Relaxed structures: SnTiGe2Te2

A uniaxial stress strained SnTiGe2Te2 along [001]. Positive strain is tensile. Indices refer to the conventional cell of the ordered crystal (P4mm). The atoms and the rest of the lattice relaxed, so that the only stress is the imposed one.

SnTiGe2Te2 (P4mm), relaxed in rev-vdW-DF2 (VASP):
{"group": "P4mm", "cell": {"a": 3.895, "c": 9.01}, "sites": [["Ge", "2c", 0, 0.5, 0.2519], ["Sn", "1a", 0, 0, 0.9894], ["Te", "1a", 0, 0, 0.5755], ["Te", "1b", 0.5, 0.5, 0.8208], ["Ti", "1b", 0.5, 0.5, 0.4773]]}

SnTiGe2Te2 (P4mm), relaxed in TM (VASP):
{"group": "P4mm", "cell": {"a": 3.823, "c": 8.881}, "sites": [["Ge", "2c", 0, 0.5, 0.2516], ["Sn", "1a", 0, 0, 0.992], ["Te", "1a", 0, 0, 0.5767], ["Te", "1b", 0.5, 0.5, 0.8208], ["Ti", "1b", 0.5, 0.5, 0.4741]]}

SnTiGe2Te2 (P4mm), relaxed in r2SCAN (GPAW):
{"group": "P4mm", "cell": {"a": 3.82, "c": 9.357}, "sites": [["Ge", "2c", 0, 0.5, 0.2472], ["Sn", "1a", 0, 0, 0.9971], ["Te", "1a", 0, 0, 0.5737], ["Te", "1b", 0.5, 0.5, 0.8389], ["Ti", "1b", 0.5, 0.5, 0.4627]]}

SnTiGe2Te2 (P4mm), relaxed in LDA (CP2K):
{"group": "P4mm", "cell": {"a": 3.817, "c": 8.905}, "sites": [["Ge", "2c", 0, 0.5, 0.2505], ["Sn", "1a", 0, 0, 0.994], ["Te", "1a", 0, 0, 0.5758], ["Te", "1b", 0.5, 0.5, 0.8235], ["Ti", "1b", 0.5, 0.5, 0.4724]]}

SnTiGe2Te2 (P4mm), -1.2% uniaxial strain along [001], relaxed in PBEsol (our DFT code):
{"group": "P4mm", "cell": {"a": 3.849, "c": 8.813}, "sites": [["Ge", "2c", 0, 0.5, 0.2512], ["Sn", "1a", 0, 0, 0.9902], ["Te", "1a", 0, 0, 0.5774], ["Te", "1b", 0.5, 0.5, 0.82], ["Ti", "1b", 0.5, 0.5, 0.4767]]}

SnTiGe2Te2 (P4mm), -1.2% uniaxial strain along [001], relaxed in rev-vdW-DF2 (VASP):
{"group": "P4mm", "cell": {"a": 3.908, "c": 8.901}, "sites": [["Ge", "2c", 0, 0.5, 0.2518], ["Sn", "1a", 0, 0, 0.9886], ["Te", "1a", 0, 0, 0.5758], ["Te", "1b", 0.5, 0.5, 0.8207], ["Ti", "1b", 0.5, 0.5, 0.4781]]}

SnTiGe2Te2 (P4mm), -1.2% uniaxial strain along [001], relaxed in HSE06 (our DFT code):
{"group": "P4mm", "cell": {"a": 3.849, "c": 8.946}, "sites": [["Ge", "2c", 0, 0.5, 0.2496], ["Sn", "1a", 0, 0, 0.991], ["Te", "1a", 0, 0, 0.5777], ["Te", "1b", 0.5, 0.5, 0.8259], ["Ti", "1b", 0.5, 0.5, 0.4729]]}

SnTiGe2Te2 (P4mm), -1.2% uniaxial strain along [001], relaxed in LDA (CP2K):
{"group": "P4mm", "cell": {"a": 3.832, "c": 8.795}, "sites": [["Ge", "2c", 0, 0.5, 0.2505], ["Sn", "1a", 0, 0, 0.993], ["Te", "1a", 0, 0, 0.5759], ["Te", "1b", 0.5, 0.5, 0.8231], ["Ti", "1b", 0.5, 0.5, 0.4737]]}

SnTiGe2Te2 (P4mm), +1.2% uniaxial strain along [001], relaxed in PBEsol (our DFT code):
{"group": "P4mm", "cell": {"a": 3.822, "c": 9.027}, "sites": [["Ge", "2c", 0, 0.5, 0.2513], ["Sn", "1a", 0, 0, 0.9919], ["Te", "1a", 0, 0, 0.5772], ["Te", "1b", 0.5, 0.5, 0.8204], ["Ti", "1b", 0.5, 0.5, 0.4747]]}

SnTiGe2Te2 (P4mm), +1.2% uniaxial strain along [001], relaxed in rev-vdW-DF2 (VASP):
{"group": "P4mm", "cell": {"a": 3.881, "c": 9.118}, "sites": [["Ge", "2c", 0, 0.5, 0.2519], ["Sn", "1a", 0, 0, 0.9901], ["Te", "1a", 0, 0, 0.5754], ["Te", "1b", 0.5, 0.5, 0.8211], ["Ti", "1b", 0.5, 0.5, 0.4764]]}

SnTiGe2Te2 (P4mm), +1.2% uniaxial strain along [001], relaxed in HSE06 (our DFT code):
{"group": "P4mm", "cell": {"a": 3.827, "c": 9.164}, "sites": [["Ge", "2c", 0, 0.5, 0.2494], ["Sn", "1a", 0, 0, 0.9937], ["Te", "1a", 0, 0, 0.576], ["Te", "1b", 0.5, 0.5, 0.8291], ["Ti", "1b", 0.5, 0.5, 0.4692]]}

SnTiGe2Te2 (P4mm), +1.2% uniaxial strain along [001], relaxed in LDA (CP2K):
{"group": "P4mm", "cell": {"a": 3.803, "c": 9.009}, "sites": [["Ge", "2c", 0, 0.5, 0.2504], ["Sn", "1a", 0, 0, 0.995], ["Te", "1a", 0, 0, 0.5757], ["Te", "1b", 0.5, 0.5, 0.8247], ["Ti", "1b", 0.5, 0.5, 0.4707]]}

SnTiGe2Te2 (P4mm), +2.4% uniaxial strain along [001], relaxed in PBEsol (our DFT code):
{"group": "P4mm", "cell": {"a": 3.807, "c": 9.134}, "sites": [["Ge", "2c", 0, 0.5, 0.2512], ["Sn", "1a", 0, 0, 0.9928], ["Te", "1a", 0, 0, 0.5771], ["Te", "1b", 0.5, 0.5, 0.8212], ["Ti", "1b", 0.5, 0.5, 0.4733]]}

SnTiGe2Te2 (P4mm), +2.4% uniaxial strain along [001], relaxed in rev-vdW-DF2 (VASP):
{"group": "P4mm", "cell": {"a": 3.866, "c": 9.226}, "sites": [["Ge", "2c", 0, 0.5, 0.2518], ["Sn", "1a", 0, 0, 0.9908], ["Te", "1a", 0, 0, 0.5754], ["Te", "1b", 0.5, 0.5, 0.8219], ["Ti", "1b", 0.5, 0.5, 0.4751]]}

SnTiGe2Te2 (P4mm), +2.4% uniaxial strain along [001], relaxed in r2SCAN (GPAW):
{"group": "P4mm", "cell": {"a": 3.793, "c": 9.614}, "sites": [["Ge", "2c", 0, 0.5, 0.2461], ["Sn", "1a", 0, 0, 0.0014], ["Te", "1a", 0, 0, 0.5699], ["Te", "1b", 0.5, 0.5, 0.8478], ["Ti", "1b", 0.5, 0.5, 0.4554]]}

SnTiGe2Te2 (P4mm), +2.4% uniaxial strain along [001], relaxed in HSE06 (our DFT code):
{"group": "P4mm", "cell": {"a": 3.816, "c": 9.272}, "sites": [["Ge", "2c", 0, 0.5, 0.2489], ["Sn", "1a", 0, 0, 0.9951], ["Te", "1a", 0, 0, 0.575], ["Te", "1b", 0.5, 0.5, 0.8324], ["Ti", "1b", 0.5, 0.5, 0.4665]]}

SnTiGe2Te2 (P4mm), +2.4% uniaxial strain along [001], relaxed in LDA (CP2K):
{"group": "P4mm", "cell": {"a": 3.789, "c": 9.116}, "sites": [["Ge", "2c", 0, 0.5, 0.2502], ["Sn", "1a", 0, 0, 0.9961], ["Te", "1a", 0, 0, 0.5754], ["Te", "1b", 0.5, 0.5, 0.8262], ["Ti", "1b", 0.5, 0.5, 0.4687]]}

SnTiGe2Te2 (P4mm), +2.4% uniaxial strain along [001], other dimensions held, relaxed in PBEsol (our DFT code):
{"group": "P4mm", "cell": {"a": 3.835, "c": 9.134}, "sites": [["Ge", "2c", 0, 0.5, 0.2517], ["Sn", "1a", 0, 0, 0.9923], ["Te", "1a", 0, 0, 0.576], ["Te", "1b", 0.5, 0.5, 0.821], ["Ti", "1b", 0.5, 0.5, 0.4741]]}

SnTiGe2Te2 (P4mm), +2.4% uniaxial strain along [001], other dimensions held, relaxed in rev-vdW-DF2 (VASP):
{"group": "P4mm", "cell": {"a": 3.895, "c": 9.226}, "sites": [["Ge", "2c", 0, 0.5, 0.2525], ["Sn", "1a", 0, 0, 0.9904], ["Te", "1a", 0, 0, 0.5741], ["Te", "1b", 0.5, 0.5, 0.8215], ["Ti", "1b", 0.5, 0.5, 0.4759]]}

SnTiGe2Te2 (P4mm), +2.4% uniaxial strain along [001], other dimensions held, relaxed in TM (VASP):
{"group": "P4mm", "cell": {"a": 3.82, "c": 9.115}, "sites": [["Ge", "2c", 0, 0.5, 0.2499], ["Sn", "1a", 0, 0, 0.9944], ["Te", "1a", 0, 0, 0.5764], ["Te", "1b", 0.5, 0.5, 0.8263], ["Ti", "1b", 0.5, 0.5, 0.4698]]}

SnTiGe2Te2 (P4mm), +2.4% uniaxial strain along [001], other dimensions held, relaxed in HSE06 (our DFT code):
{"group": "P4mm", "cell": {"a": 3.838, "c": 9.272}, "sites": [["Ge", "2c", 0, 0.5, 0.2493], ["Sn", "1a", 0, 0, 0.9947], ["Te", "1a", 0, 0, 0.5742], ["Te", "1b", 0.5, 0.5, 0.8322], ["Ti", "1b", 0.5, 0.5, 0.467]]}

SnTiGe2Te2 (P4mm), +2.4% uniaxial strain along [001], other dimensions held, relaxed in LDA (CP2K):
{"group": "P4mm", "cell": {"a": 3.818, "c": 9.116}, "sites": [["Ge", "2c", 0, 0.5, 0.2507], ["Sn", "1a", 0, 0, 0.9956], ["Te", "1a", 0, 0, 0.5743], ["Te", "1b", 0.5, 0.5, 0.8258], ["Ti", "1b", 0.5, 0.5, 0.4696]]}
